Relaxed structures: YZr3N4

In YZr3N4, one Zr atom in 12 was replaced by Sc, Hf or Ta. All runs used one cell of 32 atoms, in which the atoms and the lattice relaxed.

YZr3N4 (Pm-3m), relaxed in BEEF-vdW (VASP):
{"group": "Pm-3m", "cell": {"a": 4.67}, "sites": [["N", "1b", 0.5, 0.5, 0.5], ["N", "3d", 0, 0, 0.5], ["Y", "1a", 0, 0, 0], ["Zr", "3c", 0, 0.5, 0.5]]}

YZr3N4 (Pm-3m), relaxed in r2SCAN+SOC (our DFT code):
{"group": "Pm-3m", "cell": {"a": 4.653}, "sites": [["N", "1b", 0.5, 0.5, 0.5], ["N", "3d", 0, 0, 0.5], ["Y", "1a", 0, 0, 0], ["Zr", "3c", 0, 0.5, 0.5]]}

YZr3N4 (Pm-3m), relaxed in HSE06 (our DFT code):
{"group": "Pm-3m", "cell": {"a": 4.63}, "sites": [["N", "1b", 0.5, 0.5, 0.5], ["N", "3d", 0, 0, 0.5], ["Y", "1a", 0, 0, 0], ["Zr", "3c", 0, 0.5, 0.5]]}

Sc substituting for Zr in YZr3N4 (Pm-3m), 1 in 12, relaxed in r2SCAN (our DFT code):
{"group": "I4/mmm", "cell": {"a": 9.3, "c": 9.295}, "sites": [["N", "4d", 0, 0.5, 0.25], ["N", "4e", 0, 0, 0.252], ["N", "8f", 0.25, 0.25, 0.25], ["N", "8i", 0, 0.2503, 0], ["N", "8j", 0, 0.2499, 0.5], ["Sc", "2b", 0, 0, 0.5], ["Y", "8h", 0.2495, 0.2495, 0.5], ["Zr", "2a", 0, 0, 0], ["Zr", "4c", 0, 0.5, 0], ["Zr", "16n", 0, 0.2497, 0.2501]]}

Sc substituting for Zr in YZr3N4 (Pm-3m), 1 in 12, relaxed in PBEsol (our DFT code):
{"group": "I4/mmm", "cell": {"a": 9.229, "c": 9.224}, "sites": [["N", "4d", 0, 0.5, 0.25], ["N", "4e", 0, 0, 0.2517], ["N", "8f", 0.25, 0.25, 0.25], ["N", "8i", 0, 0.2502, 0], ["N", "8j", 0, 0.2498, 0.5], ["Sc", "2b", 0, 0, 0.5], ["Y", "8h", 0.2496, 0.2496, 0.5], ["Zr", "2a", 0, 0, 0], ["Zr", "4c", 0, 0.5, 0], ["Zr", "16n", 0, 0.2496, 0.2502]]}

Sc substituting for Zr in YZr3N4 (Pm-3m), 1 in 12, relaxed in BEEF-vdW (VASP):
{"group": "I4/mmm", "cell": {"a": 9.336, "c": 9.33}, "sites": [["N", "4d", 0, 0.5, 0.25], ["N", "4e", 0, 0, 0.2521], ["N", "8f", 0.25, 0.25, 0.25], ["N", "8i", 0, 0.2503, 0], ["N", "8j", 0, 0.2496, 0.5], ["Sc", "2b", 0, 0, 0.5], ["Y", "8h", 0.2495, 0.2495, 0.5], ["Zr", "2a", 0, 0, 0], ["Zr", "4c", 0, 0.5, 0], ["Zr", "16n", 0, 0.2497, 0.2501]]}

Sc substituting for Zr in YZr3N4 (Pm-3m), 1 in 12, relaxed in r2SCAN+SOC (our DFT code):
{"group": "I4/mmm", "cell": {"a": 9.3, "c": 9.294}, "sites": [["N", "4d", 0, 0.5, 0.25], ["N", "4e", 0, 0, 0.2519], ["N", "8f", 0.25, 0.25, 0.25], ["N", "8i", 0, 0.2503, 0], ["N", "8j", 0, 0.2498, 0.5], ["Sc", "2b", 0, 0, 0.5], ["Y", "8h", 0.2495, 0.2495, 0.5], ["Zr", "2a", 0, 0, 0], ["Zr", "4c", 0, 0.5, 0], ["Zr", "16n", 0, 0.2497, 0.2501]]}

Sc substituting for Zr in YZr3N4 (Pm-3m), 1 in 12, relaxed in HSE06 (our DFT code):
{"group": "I4/mmm", "cell": {"a": 9.256, "c": 9.25}, "sites": [["N", "4d", 0, 0.5, 0.25], ["N", "4e", 0, 0, 0.2521], ["N", "8f", 0.25, 0.25, 0.25], ["N", "8i", 0, 0.2504, 0], ["N", "8j", 0, 0.2497, 0.5], ["Sc", "2b", 0, 0, 0.5], ["Y", "8h", 0.2495, 0.2495, 0.5], ["Zr", "2a", 0, 0, 0], ["Zr", "4c", 0, 0.5, 0], ["Zr", "16n", 0, 0.2499, 0.2499]]}

Hf substituting for Zr in YZr3N4 (Pm-3m), 1 in 12, relaxed in r2SCAN (our DFT code):
{"group": "I4/mmm", "cell": {"a": 9.298, "c": 9.299}, "sites": [["Hf", "2b", 0, 0, 0.5], ["N", "4d", 0, 0.5, 0.25], ["N", "4e", 0, 0, 0.2541], ["N", "8f", 0.25, 0.25, 0.25], ["N", "8i", 0, 0.2506, 0], ["N", "8j", 0, 0.2456, 0.5], ["Y", "8h", 0.2499, 0.2499, 0], ["Zr", "2a", 0, 0, 0], ["Zr", "4c", 0, 0.5, 0], ["Zr", "16n", 0, 0.2507, 0.2492]]}

Hf substituting for Zr in YZr3N4 (Pm-3m), 1 in 12, relaxed in PBEsol (our DFT code):
{"group": "I4/mmm", "cell": {"a": 9.228, "c": 9.229}, "sites": [["Hf", "2b", 0, 0, 0.5], ["N", "4d", 0, 0.5, 0.25], ["N", "4e", 0, 0, 0.2532], ["N", "8f", 0.25, 0.25, 0.25], ["N", "8i", 0, 0.2504, 0], ["N", "8j", 0, 0.2464, 0.5], ["Y", "8h", 0.2499, 0.2499, 0], ["Zr", "2a", 0, 0, 0], ["Zr", "4c", 0, 0.5, 0], ["Zr", "16n", 0, 0.2505, 0.2494]]}

Hf substituting for Zr in YZr3N4 (Pm-3m), 1 in 12, relaxed in BEEF-vdW (VASP):
{"group": "I4/mmm", "cell": {"a": 9.333, "c": 9.334}, "sites": [["Hf", "2b", 0, 0, 0.5], ["N", "4d", 0, 0.5, 0.25], ["N", "4e", 0, 0, 0.2544], ["N", "8f", 0.25, 0.25, 0.25], ["N", "8i", 0, 0.2507, 0], ["N", "8j", 0, 0.2453, 0.5], ["Y", "8h", 0.2499, 0.2499, 0], ["Zr", "2a", 0, 0, 0], ["Zr", "4c", 0, 0.5, 0], ["Zr", "16n", 0, 0.2506, 0.2492]]}

Hf substituting for Zr in YZr3N4 (Pm-3m), 1 in 12, relaxed in r2SCAN+SOC (our DFT code):
{"group": "I4/mmm", "cell": {"a": 9.297, "c": 9.299}, "sites": [["Hf", "2b", 0, 0, 0.5], ["N", "4d", 0, 0.5, 0.25], ["N", "4e", 0, 0, 0.2541], ["N", "8f", 0.25, 0.25, 0.25], ["N", "8i", 0, 0.2507, 0], ["N", "8j", 0, 0.2455, 0.5], ["Y", "8h", 0.2499, 0.2499, 0], ["Zr", "2a", 0, 0, 0], ["Zr", "4c", 0, 0.5, 0], ["Zr", "16n", 0, 0.2506, 0.2493]]}

Hf substituting for Zr in YZr3N4 (Pm-3m), 1 in 12, relaxed in HSE06 (our DFT code):
{"group": "I4/mmm", "cell": {"a": 9.254, "c": 9.255}, "sites": [["Hf", "2b", 0, 0, 0.5], ["N", "4d", 0, 0.5, 0.25], ["N", "4e", 0, 0, 0.2534], ["N", "8f", 0.25, 0.25, 0.25], ["N", "8i", 0, 0.2507, 0], ["N", "8j", 0, 0.2462, 0.5], ["Y", "8h", 0.2498, 0.2498, 0], ["Zr", "2a", 0, 0, 0], ["Zr", "4c", 0, 0.5, 0], ["Zr", "16n", 0, 0.2507, 0.2492]]}

Ta substituting for Zr in YZr3N4 (Pm-3m), 1 in 12, relaxed in r2SCAN (our DFT code):
{"group": "I4/mmm", "cell": {"a": 9.275, "c": 9.282}, "sites": [["N", "4d", 0, 0.5, 0.25], ["N", "4e", 0, 0, 0.2543], ["N", "8f", 0.25, 0.25, 0.25], ["N", "8i", 0, 0.2499, 0], ["N", "8j", 0, 0.2447, 0.5], ["Ta", "2b", 0, 0, 0.5], ["Y", "8h", 0.2495, 0.2495, 0.5], ["Zr", "2a", 0, 0, 0], ["Zr", "4c", 0, 0.5, 0], ["Zr", "16n", 0, 0.2491, 0.2507]]}

Ta substituting for Zr in YZr3N4 (Pm-3m), 1 in 12, relaxed in PBEsol (our DFT code):
{"group": "I4/mmm", "cell": {"a": 9.205, "c": 9.211}, "sites": [["N", "4d", 0, 0.5, 0.25], ["N", "4e", 0, 0, 0.2544], ["N", "8f", 0.25, 0.25, 0.25], ["N", "8i", 0, 0.25, 0], ["N", "8j", 0, 0.2443, 0.5], ["Ta", "2b", 0, 0, 0.5], ["Y", "8h", 0.2496, 0.2496, 0.5], ["Zr", "2a", 0, 0, 0], ["Zr", "4c", 0, 0.5, 0], ["Zr", "16n", 0, 0.2493, 0.2505]]}

Ta substituting for Zr in YZr3N4 (Pm-3m), 1 in 12, relaxed in BEEF-vdW (VASP):
{"group": "I4/mmm", "cell": {"a": 9.311, "c": 9.318}, "sites": [["N", "4d", 0, 0.5, 0.25], ["N", "4e", 0, 0, 0.254], ["N", "8f", 0.25, 0.25, 0.25], ["N", "8i", 0, 0.2499, 0], ["N", "8j", 0, 0.245, 0.5], ["Ta", "2b", 0, 0, 0.5], ["Y", "8h", 0.2495, 0.2495, 0.5], ["Zr", "2a", 0, 0, 0], ["Zr", "4c", 0, 0.5, 0], ["Zr", "16n", 0, 0.2491, 0.2507]]}

Ta substituting for Zr in YZr3N4 (Pm-3m), 1 in 12, relaxed in r2SCAN+SOC (our DFT code):
{"group": "I4/mmm", "cell": {"a": 9.274, "c": 9.281}, "sites": [["N", "4d", 0, 0.5, 0.25], ["N", "4e", 0, 0, 0.2543], ["N", "8f", 0.25, 0.25, 0.25], ["N", "8i", 0, 0.2499, 0], ["N", "8j", 0, 0.2447, 0.5], ["Ta", "2b", 0, 0, 0.5], ["Y", "8h", 0.2495, 0.2495, 0.5], ["Zr", "2a", 0, 0, 0], ["Zr", "4c", 0, 0.5, 0], ["Zr", "16n", 0, 0.249, 0.2508]]}

Ta substituting for Zr in YZr3N4 (Pm-3m), 1 in 12, relaxed in HSE06 (our DFT code):
{"group": "I4/mmm", "cell": {"a": 9.228, "c": 9.237}, "sites": [["N", "4d", 0, 0.5, 0.25], ["N", "4e", 0, 0, 0.2537], ["N", "8f", 0.25, 0.25, 0.25], ["N", "8i", 0, 0.2496, 0], ["N", "8j", 0, 0.2454, 0.5], ["Ta", "2b", 0, 0, 0.5], ["Y", "8h", 0.2495, 0.2495, 0.5], ["Zr", "2a", 0, 0, 0], ["Zr", "4c", 0, 0.5, 0], ["Zr", "16n", 0, 0.2491, 0.2509]]}
